Relaxed structures: HfVSi4

Shear strain was applied to HfVSi4 between [100] and [010]. The strain is the decrease of the right angle between them, in hundredths of a radian. Indices refer to the conventional cell of the ordered crystal (Amm2). Only the atoms relaxed in the strained cells.

HfVSi4 (Amm2), +2.25% shear strain between [100] and [010], relaxed in PBE (GPAW):
{"group": "C2", "cell": {"a": 3.575, "b": 13.83, "c": 3.611, "beta": 91.29}, "sites": [["Hf", "2a", 0, 0.1068, 0], ["Si", "2a", 0, 0.4311, 0], ["Si", "2a", 0, 0.7603, 0], ["Si", "2b", 0, 0.2592, 0.5], ["Si", "2b", 0, 0.546, 0.5], ["V", "2b", 0, 0.8965, 0.5]]}

HfVSi4 (Amm2), +4.5% shear strain between [100] and [010], relaxed in PBE (GPAW):
{"group": "C2", "cell": {"a": 3.575, "b": 13.83, "c": 3.612, "beta": 92.58}, "sites": [["Hf", "2a", 0, 0.107, 0], ["Si", "2a", 0, 0.4312, 0], ["Si", "2a", 0, 0.7604, 0], ["Si", "2b", 0, 0.2592, 0.5], ["Si", "2b", 0, 0.5457, 0.5], ["V", "2b", 0, 0.8965, 0.5]]}

HfVSi4 (Amm2), +6.75% shear strain between [100] and [010], relaxed in PBE (GPAW):
{"group": "C2", "cell": {"a": 3.576, "b": 13.83, "c": 3.613, "beta": 93.87}, "sites": [["Hf", "2a", 0, 0.1072, 0], ["Si", "2a", 0, 0.4312, 0], ["Si", "2a", 0, 0.7605, 0], ["Si", "2b", 0, 0.2593, 0.5], ["Si", "2b", 0, 0.5454, 0.5], ["V", "2b", 0, 0.8964, 0.5]]}
